Relaxed structures: Al4SiO8

One point defect at a time was put into Al4SiO8: O vacancy (next to 4 Al); O interstitial. The perfect cell has 26 atoms. Its lattice was held, and the atoms relaxed.

A neutral O vacancy (next to 4 Al) in Al4SiO8 (C2/m), 26-atom cell, relaxed in PBE (VASP):
25
Lattice="0 -5.7671 0 5.9504 -1.4418 -0.0102 0.6719 1.4418 7.4225" pbc="T T T"
Si 0.029 -2.874 0.001
Si 0.028 -0.009 0.004
O 4.917 -5.775 0.553
O 4.916 -2.875 0.554
O 0.787 -2.878 1.575
O 0.81 -0.004 1.598
Al 4.03 -5.77 2.086
Al 4.04 -2.879 2.092
O 3.057 -4.32 2.24
O 3.05 -1.445 2.249
Al 1.198 -4.317 2.675
Al 1.201 -1.447 2.684
O 5.264 -5.788 3.429
O 5.262 -2.862 3.439
O 1.385 -2.884 4.005
Al 5.425 -4.332 4.764
Al 5.355 -1.434 4.792
O 3.567 -4.352 5.142
Al 2.434 0.005 5.135
O 3.541 -1.419 5.162
Al 2.615 -2.894 5.34
O 5.859 -5.769 5.85
O 5.833 -2.881 5.858
O 1.736 0.001 6.843
O 1.742 -2.886 6.883

A neutral O interstitial in Al4SiO8 (C2/m), 26-atom cell, relaxed in PBE (VASP):
27
Lattice="0 -5.7671 0 5.9504 -1.4418 -0.0102 0.6719 1.4418 7.4225" pbc="T T T"
O 4.542 -6.504 0.533
O 4.527 -5.032 0.517
O 4.98 -2.882 0.534
O 0.822 -2.891 1.541
O 0.846 0.003 1.537
Al 3.929 -5.766 2.147
Al 4.02 -2.881 2.071
O 3.012 -4.287 2.391
O 3.005 -1.478 2.388
Al 1.185 -4.32 2.665
Al 1.179 -1.45 2.675
O 5.239 -5.77 3.385
O 5.266 -2.88 3.386
O 1.369 -2.89 4.01
O 1.409 0.006 3.974
Al 5.492 -4.32 4.737
Al 5.474 -1.445 4.703
O 3.629 -4.308 5.214
O 3.615 -1.46 5.206
Al 2.594 -2.886 5.341
Al 2.652 0.002 5.279
O 5.959 -5.801 5.776
O 5.972 -2.848 5.775
O 1.655 -2.885 6.902
O 1.828 0 6.862
Si 0.744 -1.354 7.389
Si 0.75 1.354 7.389
